Trigonal GaSi2Ge from first principles

This crystal was built from GaAl2Ge (R3m) by replacing Al by Si.

Structure relaxed by r2SCAN in our DFT code. Relaxed separately: PBEsol (our DFT code).

Computing times, on virtual CPUs of a shared AMD EPYC server
Method | k-points | One run
r2SCAN (our DFT code) | 11×11×11 | 48 s on 1 CPU
PBEsol (our DFT code) | 11×11×11 | 35 s on 1 CPU
TM (VASP) | 11×11×11 | not given
r2SCAN+SOC (our DFT code) | 11×11×11 | 1.9 min on 1 CPU
HISS (our DFT code) | 9×9×9 | 46 s on 4 CPUs
HSE06 (our DFT code) | 9×9×9 | 45 s on 4 CPUs
One run is the wall time to compute the 4-atom cell from scratch, at fixed geometry with those k-points, plus any analysis of its bands, orbitals and charges, which differs between methods.

The plasma energy is the unscreened one, from the bands' slopes on the Fermi surface, which was sampled on a fine grid of its own, and not on the k-mesh. It is not the plasmon's energy, which is shifted by transitions between bands. Among metals that have been measured, Drude fits to optical data mostly come within 10% of such values for simple and noble metals. They are up to about 40% lower for transition metals and their compounds, and lower still for strongly correlated ones. The mean over directions is a root mean square. The product ρλ of resistivity and mean free path follows from the Fermi surface alone, which was sampled on a fine grid of its own, and not on the k-mesh. It assumes one mean free path λ for all electrons, and gives neither ρ nor λ by itself. The smaller it is, the less resistivity a thin film's or wire's surfaces add. As a guide to real films it is rough: among metals that have been measured, fits to resistivity against thickness match it for some, and are larger for most, at times tenfold. The mean over directions is a harmonic one, and can be far from the value in any one direction: here the values in the basal plane and along c differ by a factor of up to 2.1.

The crystal is trigonal (R3m). Its primitive cell in POSCAR format:
GaSi2Ge
1.0
-3.7406 0 0
1.8703 -3.2394 0
1.8703 1.0798 5.9714
Si Ga Ge
2 1 1
Direct
0.1641 0.5821 0.7462
0.8398 0.4199 0.2597
0.9966 0.9983 0.995
0.3324 0.1662 0.4987

Method | Formation energy (eV/atom) | Volume per atom (Å³) | Drude plasma energy (mean over directions), in eV | Resistivity times mean free path, ρλ (mean over directions), in 10⁻¹⁶ Ω m²
r2SCAN | 0.449 | 18.09 | 9.05 | 7.77
PBEsol | 0.288 | 17.80 | 9.11 | 7.39

It has no band gap in r2SCAN, and the states at the Fermi level are mainly Si p and Ga p. It has none in HISS or HSE06 either.

At 0 K, PBEsol finds no imaginary vibration in a supercell of 256 atoms. In r2SCAN it is unstable against its elements.